Crystal record: PbHgSn2Se4 (C2/m)

This crystal was modelled from PbCdSn2Se4 (C2/m; itself made from PbSnTe2 by substitution) by replacing Cd by Hg.

The geometry is from PBEsol (our DFT code, 420 eV cutoff) under symmetry constraints. Values from the hybrid HISS+SOC (our DFT code), the machine-learned potential PET-MAD-S 1.6 and r2SCAN (VASP) follow a separate relaxation.

Computing times, on virtual CPUs of a shared AMD EPYC server
Method | k-points | One run
PBEsol (our DFT code) | 6×6×4 | 56 s on 1 CPU
r2SCAN (VASP) | 6×6×4 | not given
HSE06 (VASP) | 4×4×2 | not given
HISS+SOC (our DFT code) | 4×4×2 | 5.3 min on 12 CPUs
PET-MAD-S 1.6 | n/a | under 1 s on 1 CPU
One run is the wall time to compute the 8-atom cell from scratch, at fixed geometry with those k-points, plus any analysis of its bands, orbitals and charges, which differs between methods. Semilocal runs correct the energies, forces and stresses of HISS+SOC (our DFT code) for a coarse k-mesh, and a single run's time leaves them out.

A machine-learned potential finds that this structure, once disturbed, distorts and gains at least 19 meV per atom. HISS is a doubly range-separated hybrid on PBE, with exact exchange only at middle range.

The crystal is monoclinic (C2/m). Its primitive cell in POSCAR format:
PbHgSn2Se4
1.0
6.8901 -2.0899 0.0864
6.8901 2.0899 0.0864
-1.1617 0 7.192
Se Hg Sn Pb
4 1 2 1
Direct
0.3664 0.3664 0.1232
0.118 0.118 0.3859
0.882 0.882 0.6141
0.6336 0.6336 0.8768
0.5 0.5 0.5
0.7456 0.7456 0.2515
0.2544 0.2544 0.7485
0 0 0

Sn has 6 Se at 2.91 to 3.01 Å; Hg has 6 Se at 2.85 to 3.07 Å; Pb has 6 Se at 3.01 to 3.03 Å.

Property | Method and value
Formation energy (eV/atom) | PBEsol gives −0.374, PET-MAD-S 1.6 gives −0.408, r2SCAN gives −0.393
Volume per atom (Å³) | PBEsol gives 25.94, HISS+SOC gives 26.76, PET-MAD-S 1.6 gives 27.13, r2SCAN gives 27.03
Highest TO phonon at Γ (cm⁻¹) | PBEsol gives 146, PET-MAD-S 1.6 gives 144

It has no band gap in PBEsol.

At 0 K, PBEsol finds it unstable against strain.